Relaxed structures: HfZr2SiO8

One point defect at a time was put into HfZr2SiO8: Si-on-Zr antisite (4-fold site); Si-on-Zr antisite (8-fold site); O interstitial. The perfect cell has 24 atoms. Its lattice was held, and the atoms relaxed.

A neutral Si-on-Zr antisite (4-fold site) in HfZr2SiO8 (I-4), 24-atom cell, relaxed in PBEsol (VASP):
24
Lattice="-2.4701 2.4701 5.187 -2.4701 2.4701 -5.187 -4.9402 -4.9402 0" pbc="T T T"
O -6.134 -0.776 -4.404
O -3.738 0.875 -4.278
Zr -4.94 2.47 -2.581
Hf -2.47 0 -2.535
O -5.751 -1.201 -1.808
O -4.083 0.933 -1.673
O -8.301 -1.324 -0.873
O -6.519 1.324 -0.873
O -3.233 -1.231 -0.809
O -1.707 1.231 -0.809
Zr -4.909 -4.841 -0.011
Zr -4.972 -0.099 -0.011
Si -2.517 2.442 0.009
Si -7.363 2.498 0.009
O -6.217 -1.694 0.783
O -3.673 1.595 0.909
O -4.014 -0.881 1.702
O -0.927 0.881 1.702
O -8.669 -0.8 1.772
O -6.151 0.8 1.772
Hf -4.94 -2.47 2.544
Si -7.41 0 2.57
O -6.599 -1.269 3.379
O -3.327 1.537 3.514

A neutral Si-on-Zr antisite (8-fold site) in HfZr2SiO8 (I-4), 24-atom cell, relaxed in PBEsol (VASP):
24
Lattice="-2.4701 2.4701 5.187 -2.4701 2.4701 -5.187 -4.9402 -4.9402 0" pbc="T T T"
Si -4.94 0 -4.881
O -5.712 -1.084 -3.92
O -4.169 1.084 -3.92
Zr -4.769 -2.261 -2.293
Zr -5.112 2.261 -2.293
O -5.95 -0.772 -1.527
O -3.931 0.772 -1.527
O -6.486 -3.254 -1.421
O -3.395 3.254 -1.421
O -3.666 -1.68 -0.558
O -6.215 1.68 -0.558
Si -2.47 2.47 -0.178
Zr -4.94 0 0.17
O -5.703 -3.937 0.827
O -4.178 3.937 0.827
O -6.493 -1.493 0.875
O -3.387 1.493 0.875
O -4.211 -1.013 1.927
O -5.669 1.013 1.927
Hf -5.046 -2.788 2.348
Hf -4.835 2.788 2.348
O -6.435 -1.662 3.737
O -3.445 1.662 3.737
Si -2.47 2.47 4.898

A neutral O interstitial in HfZr2SiO8 (I-4), 24-atom cell, relaxed in PBEsol (VASP):
25
Lattice="-2.4701 2.4701 5.187 -2.4701 2.4701 -5.187 -4.9402 -4.9402 0" pbc="T T T"
O -5.834 -1.079 -4.303
O -3.804 1.05 -4.2
Zr -5.019 -2.394 -2.598
Zr -4.853 2.441 -2.563
O -6.066 -0.845 -1.757
O -3.948 0.813 -1.68
O -6.205 1.515 -0.883
O -1.519 1.467 -0.948
O -3.54 3.41 -0.93
O -3.042 -1.552 -0.797
O -4.431 -1.901 -0.588
Zr -4.946 0.034 -0.013
Si -2.488 2.488 -0.027
Si -7.082 2.297 0.245
O -6.469 -1.403 0.852
O -3.5 1.53 0.892
O -5.895 -3.939 1.564
O -8.935 -0.898 1.633
O -5.962 1.096 1.612
O -3.981 -0.853 1.686
Hf -5.007 -2.39 2.444
Hf -4.82 2.51 2.561
O -6.437 -1.518 3.461
O -3.357 1.547 3.507
Zr -7.366 -2.416 5.129
